Computed properties of FePdPt2Ni4 (P-4m2)

This crystal was modelled from FePtNi2 (I-4m2) by making a 2 + 2 superlattice of Fe and Mn (001) planes, then replacing Mn by Pd.

Method
The geometry is from r2SCAN (VASP, 500 eV cutoff) under symmetry constraints. Single-point runs followed with N12 (VASP). Values from PBEsol (VASP) and the machine-learned potential PET-OMat-S follow a separate relaxation.

Computing times, on virtual CPUs of a shared AMD EPYC server
Method | k-points | One run
r2SCAN (VASP) | 9×9×2 | not given
PBEsol (VASP) | 9×9×2 | not given
N12 (VASP) | 9×9×2 | not given
PET-OMat-S | n/a | under 1 s on 1 CPU
PBEsol+DMFT (w2dynamics) | 10×10×2 | 45 min on 16 CPUs
One run is the wall time to compute the 16-atom cell from scratch, at fixed geometry with those k-points, plus any analysis of its bands, orbitals and charges, which differs between methods. DMFT's k-points and times are for primitive cells, which can have fewer atoms, and one run covers its bands and all the iterations of its loop.

r2SCAN tends to overstate a metal's moments. N12 is a nonseparable gradient functional of the Minnesota family, fitted to molecules and solids. The density of states is a broadened average over interpolated bands, and can be 20% or more from the value at the Fermi level itself. The spins were started parallel, and another order may lie lower.

Structure
Tetragonal, P-4m2 (No. 115), with a = 3.686 Å, c = 14.894 Å
Pd 2g (0, 1/2, 0.1294)
Fe 2g (1/2, 0, 0.3787)
Ni 2g (1/2, 0, 0.1260), 2g (0, 1/2, 0.3776), 1a (0, 0, 0), 1d (0, 0, 1/2), 2f (1/2, 1/2, 0.2589)
Pt 1b (1/2, 1/2, 0), 1c (1/2, 1/2, 1/2), 2e (0, 0, 0.2590)

Properties
Property | r2SCAN | PBEsol | PET-OMat-S | N12
Formation energy (eV/atom) | −0.142 | −0.091 | −0.109 | n/a
Spin moment per atom (μB) | 0.92 | 0.83 | n/a | 0.79
Volume per atom (Å³) | 12.65 | 12.32 | 12.81 | n/a
Bulk modulus (GPa) | n/a | n/a | 175 | n/a
Density of states within 0.4 eV of E_F (states/eV per atom) | 0.86 | 1.21 | n/a | 1.25

It has no band gap in r2SCAN, and the states at the Fermi level are mainly Ni d. Dynamical mean-field theory (PBEsol+DMFT in w2dynamics; U = 6.6 eV and J = 0.82 eV on Fe d; U = 8.5 eV and J = 0.93 eV on Ni d; U = 5.1 eV and J = 0.7 eV on Pd d) describes the paramagnet at 600 K. Such results depend on U and J. The paramagnet is a metal whose carriers scatter off the localised d electrons of Fe, so no mass enhancement is given. It has unscreened d moments of up to 2.7 μB.

Stability
At 0 K, PET-OMat-S finds no imaginary vibration in a supercell of 64 atoms.